Crystal record: SnV2CGe2 (I-4m2)

SnV2CGe2 was built from SnSi2CGe2 (I-4m2; itself made from SiGe by substitution) by replacing Si by V.

Our DFT code relaxed the cell in r2SCAN, with our DFT code's soft PAW datasets, plane waves to 500 eV, Gaussian smearing of 0.1 eV. A copy was also relaxed with PBEsol (our DFT code) and the machine-learned potential PET-OMAD-S.

Computing times, on virtual CPUs of a shared Intel Xeon (Granite Rapids) server
Method | k-points | One run
r2SCAN (our DFT code) | 9×9×9 | 3.4 min on 1 CPU
r2SCAN (VASP) | 9×9×9 | not given
PBEsol (our DFT code) | 9×9×9 | 91 s on 1 CPU
r2SCAN+rVV10 (VASP) | 9×9×9 | not given
PET-OMAD-S | n/a | under 1 s on 1 CPU
One run is the wall time to compute the 6-atom cell from scratch, at fixed geometry with those k-points, plus any analysis of its bands, orbitals and charges, which differs between methods.

The cell's proportions changed by 52% as it relaxed. A machine-learned potential finds that this structure, once disturbed, distorts and gains at least 516 meV per atom. The density of states is a broadened average over interpolated bands, and can be 20% or more from the value at the Fermi level itself. The formation energy's elemental references include diamond-cubic C.

The crystal is tetragonal (I-4m2). Its primitive cell in POSCAR format:
SnV2CGe2
1.0
0 -3.1942 0
-3.1942 0 0
1.5971 -1.5971 -10.5816
C V Ge Sn
1 2 2 1
Direct
0.25 0.25 0.5
0.7977 0.2023 0.4046
0.2023 0.7977 0.5954
0.6112 0.8888 0.7776
0.8888 0.6112 0.2224
0.5 0.5 0

Property | r2SCAN | PBEsol | PET-OMAD-S
Formation energy (eV/atom) | 0.276 | 0.266 | 0.280
Volume per atom (Å³) | 17.99 | 17.43 | 17.40
Density of states at E_F (states/eV per atom) | 0.60 | 0.65 | n/a

It has no band gap in r2SCAN, and the states at the Fermi level are mainly V d.

At 0 K, PET-OMAD-S finds it unstable, with imaginary vibration at the zone centre (down to 91i cm⁻¹). In r2SCAN it is unstable against its elements.